Computed properties of HfZrIn (I4mm)

This crystal was modelled from ScZrIn (I4mm) by replacing Sc by Hf.

Structure relaxed by r2SCAN in a DFT program. Relaxed separately: the hybrid HSE06.

Computing times, on virtual CPUs of a shared Intel Xeon server
Method | k-points | One run
r2SCAN | 10×10×10 | 82 s on 1 CPU
r2SCAN+SOC | 10×10×10 | 2.5 min on 1 CPU
HISS | 8×8×8 | 62 s on 4 CPUs
HSE06 | 8×8×8 | 67 s on 4 CPUs
One run is the wall time to compute the 3-atom cell from scratch, at fixed geometry with those k-points, plus any analysis of its bands, orbitals and charges, which differs between methods.

The cell's proportions changed by 22% as it relaxed. The plasma energy is the unscreened one, from the bands' slopes on the Fermi surface, which was sampled on a fine grid of its own, and not on the k-mesh. It is not the plasmon's energy, which is shifted by transitions between bands. Among metals that have been measured, Drude fits to optical data mostly come within 10% of such values for simple and noble metals. They are up to about 40% lower for transition metals and their compounds, and lower still for strongly correlated ones. The mean over directions is a root mean square. Spin-orbit coupling can matter with Hf: in tests on metals with 5d elements, it lowered the plasma energy by 5% typically and 17% at most. The resistivity is only the part that phonons cause in a perfect, ordered crystal, by the Boltzmann equation with harmonic phonons and no thermal expansion. In tests, half of 74 compounds measured 1.1 to 2 times r2SCAN's value, or 1.2 to 2.1 times PBEsol's, in part from their defects. A quarter measured more, carbides often several times as much, and a few about a third less than was computed. Spin-orbit coupling is left out, and can matter with Hf: in tests with Ta, W, Re, Ir and Pt, leaving it out put the resistivity 4 to 36% low. With a mean free path under about 3 nm a real metal's resistivity begins to saturate. That is left out, and may be why PBEsol puts titanium's and vanadium's about 25% high. Vanadium's is 60% high in r2SCAN, which makes its coupling too strong. The mean over directions is the inverse of the mean conductivity, and is near a polycrystal's value. HSE06 tends to make a metal's bands too wide and its moments too large, so a GGA is often nearer to measurement.

Property | Method and value
Formation energy (eV/atom) | r2SCAN gives −0.258, HSE06 gives −0.237
Volume per atom (Å³) | r2SCAN gives 22.29, HSE06 gives 22.46
Resistivity from phonons at 300 K (mean over directions), in μΩ cm | r2SCAN gives 44.6
Drude plasma energy (mean over directions), in eV | r2SCAN gives 4.66

It has no band gap in r2SCAN, and the states at the Fermi level are mainly Zr d and Hf d. It has none in HISS or HSE06 either. The machine-learned potential MACE-MPA-0 has no result, as it relaxes the crystal to another structure.

At 0 K, r2SCAN finds no imaginary vibration in a supercell of 192 atoms.

The crystal is tetragonal (I4mm). Its primitive cell in JSON:
{"lattice_angstrom": [[0.0, -3.0925, 0.0], [-3.0925, 0.0, 0.0], [1.5462, -1.5462, -6.9926]], "species": ["Hf", "Zr", "In"], "fractional": [[0.9973, 0.0027, 0.0053], [0.3353, 0.6647, 0.3293], [0.665, 0.335, 0.67]]}